Relaxed structures: RhAl3

Films of RhAl3 with (111) faces were cut to different thicknesses. Each has the bulk's composition, and bare surfaces. The in-plane lattice was held at the bulk's, and all atoms relaxed.

The (111) surface of RhAl3 (Pm-3m), 13.3 Å film, relaxed in PBEsol (VASP):
24
Lattice="5.4349 0 0 -2.7175 4.7068 0 0 0 24.0929" pbc="T T F"
Al 0 1.597 6.366
Al -1.335 3.908 6.366
Al 1.335 3.908 6.366
Rh 2.717 1.569 6.626
Al 1.347 0.778 8.664
Al 4.088 0.778 8.664
Al 2.717 3.151 8.664
Rh 0 3.138 8.823
Al 2.717 0.004 10.921
Al 1.362 2.352 10.921
Al 4.073 2.352 10.921
Rh 0 0 10.995
Rh 2.717 1.569 13.098
Al 0 1.565 13.172
Al -1.362 3.924 13.172
Al 1.362 3.924 13.172
Rh 0 3.138 15.27
Al 1.37 0.791 15.429
Al 4.065 0.791 15.429
Al 2.717 3.125 15.429
Rh 0 0 17.467
Al -1.335 2.367 17.727
Al 1.335 2.367 17.727
Al 0 4.679 17.727

The (111) surface of RhAl3 (Pm-3m), 17.7 Å film, relaxed in PBEsol (VASP):
32
Lattice="5.4349 0 0 -2.7175 4.7068 0 0 0 28.5301" pbc="T T F"
Al 0 1.596 6.353
Al -1.335 3.909 6.353
Al 1.335 3.909 6.353
Rh 2.717 1.569 6.633
Al 1.346 0.777 8.657
Al 4.089 0.777 8.657
Al 2.717 3.152 8.657
Rh 0 3.138 8.834
Al 2.717 0.011 10.916
Al 1.368 2.348 10.916
Al 4.067 2.348 10.916
Rh 0 0 10.991
Al 0 1.573 13.152
Rh 2.717 1.569 13.159
Al -1.355 3.92 13.152
Al 1.355 3.92 13.152
Al 1.363 0.787 15.378
Al 4.072 0.787 15.378
Rh 0 3.138 15.371
Al 2.717 3.133 15.378
Rh 0 0 17.539
Al -1.349 2.359 17.614
Al 1.349 2.359 17.614
Al 0 4.696 17.614
Rh 2.717 1.569 19.696
Al 0 1.555 19.873
Al -1.371 3.93 19.873
Al 1.371 3.93 19.873
Rh 0 3.138 21.897
Al 1.382 0.798 22.178
Al 4.052 0.798 22.178
Al 2.717 3.11 22.178
